Monoclinic B3N2P from first principles

The starting structure is that of BN (P6_3mc), with 1/3 of the N replaced by P in one ordered arrangement.

How was it computed?
We optimised the atoms and lattice with plane-wave PBEsol in VASP, keeping the symmetry. We then ran the hybrid HSE06@PBE (GPAW) on the result. For comparison we relaxed it with the machine-learned potential MACE-MPA-0+D3(BJ).

Computing times, on virtual CPUs of a shared server
Method | k-points | One run
PBEsol (VASP) | 10×10×4 | not given
TPSS (VASP) | 10×10×4 | not given
HSE06@PBE (GPAW) | 6×6×3 | 11 min on 4 CPUs
MACE-MPA-0+D3(BJ) | n/a | under 1 s on 1 CPU
One run is the wall time to compute the 12-atom cell from scratch, at fixed geometry with those k-points, plus any analysis of its bands, orbitals and charges, which differs between methods.

The formation energy's elemental references include orthorhombic P.

Where are the atoms?
data_B3N2P
_symmetry_space_group_name_H-M 'Cm'
_symmetry_Int_Tables_number 8
_cell_length_a 10.179
_cell_length_b 2.761
_cell_length_c 6.764
_cell_angle_alpha 90
_cell_angle_beta 106.13
_cell_angle_gamma 90
loop_
_atom_site_label
_atom_site_fract_x
_atom_site_fract_y
_atom_site_fract_z
B1 0.8759 0 0.7364
B2 0.2795 0 0.1003
B3 0.5599 0 0.1466
B4 0.9471 0 0.392
B5 0.2223 0 0.4381
B6 0.6092 0 0.6772
N1 0.1529 0 0.2042
N2 0.434 0 0.2569
N3 0.8163 0 0.4972
N4 0.0998 0 0.548
P1 0.7642 0 0.9126
P2 0.489 0 0.8404

What does the calculation predict?
Method | Band gap (eV) | Formation energy (eV/atom) | Volume per atom (Å³) | Bulk modulus (GPa)
PBEsol | 1.01 | −0.613 | 7.61 | n/a
HSE06@PBE | 2.01 | n/a | n/a | n/a
MACE-MPA-0+D3(BJ) | n/a | −0.593 | 7.51 | 231

In PBEsol the gap is indirect; the valence edge is mainly B p and P p; the conduction edge is mainly B p and P p. The tight-binding model GFN1-xTB disagrees on the band gap, giving 2.64 eV.

What is known of its stability?
At 0 K, MACE-MPA-0+D3(BJ) finds no imaginary vibration at the zone centre.